Relaxed structures: InSe

In InSe, one Se atom in 14 (site 2 of 2) was replaced by Na, Rh or Ta. All runs used one cell of 28 atoms, in which the atoms and the lattice relaxed.

Na substituting for Se (site 2 of 2) in InSe (R3m), 1 in 14, relaxed in r2SCAN+D3(BJ):
{"group": "R3", "cell": {"a": 10.523, "c": 25.89}, "sites": [["In", "3a", 0, 0, 0.5701], ["In", "3a", 0, 0, 0.678], ["In", "9b", 0.0521, 0.243, 0.2401], ["In", "9b", 0.0563, 0.2429, 0.3475], ["In", "9b", 0.1531, 0.718, 0.5675], ["In", "9b", 0.173, 0.7041, 0.6762], ["Na", "3a", 0, 0, 0.118], ["Se", "3a", 0, 0, 0.8452], ["Se", "9b", 0.0439, 0.236, 0.5193], ["Se", "9b", 0.0624, 0.2488, 0.725], ["Se", "9b", 0.1407, 0.7255, 0.0599], ["Se", "9b", 0.1471, 0.7167, 0.8558]]}

Na substituting for Se (site 2 of 2) in InSe (R3m), 1 in 14, relaxed in rVV10:
{"group": "R3", "cell": {"a": 10.779, "c": 25.673}, "sites": [["In", "3a", 0, 0, 0.607], ["In", "3a", 0, 0, 0.7178], ["In", "9b", 0.0383, 0.8375, 0.2748], ["In", "9b", 0.0529, 0.8206, 0.3869], ["In", "9b", 0.1424, 0.4234, 0.7131], ["In", "9b", 0.1467, 0.4241, 0.6028], ["Na", "3a", 0, 0, 0.1683], ["Se", "3a", 0, 0, 0.4438], ["Se", "9b", 0.0501, 0.8141, 0.0986], ["Se", "9b", 0.0582, 0.8077, 0.8891], ["Se", "9b", 0.1403, 0.4313, 0.4363], ["Se", "9b", 0.1473, 0.4198, 0.2244]]}

Rh substituting for Se (site 2 of 2) in InSe (R3m), 1 in 14, relaxed in r2SCAN+D3(BJ):
{"group": "R3", "cell": {"a": 10.669, "c": 23.984}, "sites": [["In", "3a", 0, 0, 0.3199], ["In", "3a", 0, 0, 0.4349], ["In", "9b", 0.0344, 0.8351, 0.9762], ["In", "9b", 0.0379, 0.8082, 0.0953], ["In", "9b", 0.1432, 0.4281, 0.4338], ["In", "9b", 0.1459, 0.4282, 0.3187], ["Rh", "3a", 0, 0, 0.9062], ["Se", "3a", 0, 0, 0.1526], ["Se", "9b", 0.0468, 0.8158, 0.8216], ["Se", "9b", 0.0502, 0.8126, 0.6013], ["Se", "9b", 0.1439, 0.4264, 0.9379], ["Se", "9b", 0.145, 0.422, 0.1489]]}

Rh substituting for Se (site 2 of 2) in InSe (R3m), 1 in 14, relaxed in rVV10:
{"group": "R3", "cell": {"a": 10.909, "c": 24.133}, "sites": [["In", "3a", 0, 0, 0.3197], ["In", "3a", 0, 0, 0.4362], ["In", "9b", 0.0357, 0.8347, 0.975], ["In", "9b", 0.0385, 0.8077, 0.0961], ["In", "9b", 0.1426, 0.4273, 0.4345], ["In", "9b", 0.1454, 0.4277, 0.318], ["Rh", "3a", 0, 0, 0.9044], ["Se", "3a", 0, 0, 0.1538], ["Se", "9b", 0.0463, 0.8178, 0.8233], ["Se", "9b", 0.0499, 0.8128, 0.5999], ["Se", "9b", 0.1443, 0.4279, 0.936], ["Se", "9b", 0.145, 0.4226, 0.1509]]}

Rh substituting for Se (site 2 of 2) in InSe (R3m), 1 in 14, relaxed in HSE06+D3(BJ):
{"group": "R3", "cell": {"a": 10.543, "c": 23.439}, "sites": [["In", "3a", 0, 0, 0.2777], ["In", "3a", 0, 0, 0.3945], ["In", "9b", 0.0485, 0.2395, 0.9467], ["In", "9b", 0.051, 0.2392, 0.0635], ["In", "9b", 0.1416, 0.7044, 0.2847], ["In", "9b", 0.1695, 0.7004, 0.4053], ["Rh", "3a", 0, 0, 0.8117], ["Se", "3a", 0, 0, 0.5591], ["Se", "9b", 0.0525, 0.2405, 0.445], ["Se", "9b", 0.0569, 0.2455, 0.2295], ["Se", "9b", 0.1452, 0.7169, 0.7817], ["Se", "9b", 0.1494, 0.7132, 0.5577]]}

Ta substituting for Se (site 2 of 2) in InSe (R3m), 1 in 14, spin-polarized, relaxed in r2SCAN+D3(BJ):
{"group": "R3", "cell": {"a": 10.753, "c": 24.284}, "sites": [["In", "3a", 0, 0, 0.2759], ["In", "3a", 0, 0, 0.3888], ["In", "9b", 0.0478, 0.2378, 0.0606], ["In", "9b", 0.051, 0.2439, 0.9459], ["In", "9b", 0.1617, 0.7238, 0.2916], ["In", "9b", 0.1726, 0.7058, 0.4107], ["Se", "3a", 0, 0, 0.5632], ["Se", "9b", 0.0432, 0.2318, 0.4404], ["Se", "9b", 0.0584, 0.2469, 0.2292], ["Se", "9b", 0.1463, 0.7132, 0.776], ["Se", "9b", 0.1548, 0.7132, 0.5543], ["Ta", "3a", 0, 0, 0.8314]]}

Ta substituting for Se (site 2 of 2) in InSe (R3m), 1 in 14, spin-polarized, relaxed in rVV10:
{"group": "R3", "cell": {"a": 11.025, "c": 24.454}, "sites": [["In", "3a", 0, 0, 0.3267], ["In", "3a", 0, 0, 0.4411], ["In", "9b", 0.0402, 0.8401, 0.9695], ["In", "9b", 0.0576, 0.8287, 0.0906], ["In", "9b", 0.1386, 0.4193, 0.4346], ["In", "9b", 0.1436, 0.4286, 0.3178], ["Se", "3a", 0, 0, 0.1535], ["Se", "9b", 0.0466, 0.8241, 0.8281], ["Se", "9b", 0.0471, 0.8121, 0.6029], ["Se", "9b", 0.1448, 0.4198, 0.1545], ["Se", "9b", 0.1468, 0.4363, 0.9395], ["Ta", "3a", 0, 0, 0.8812]]}
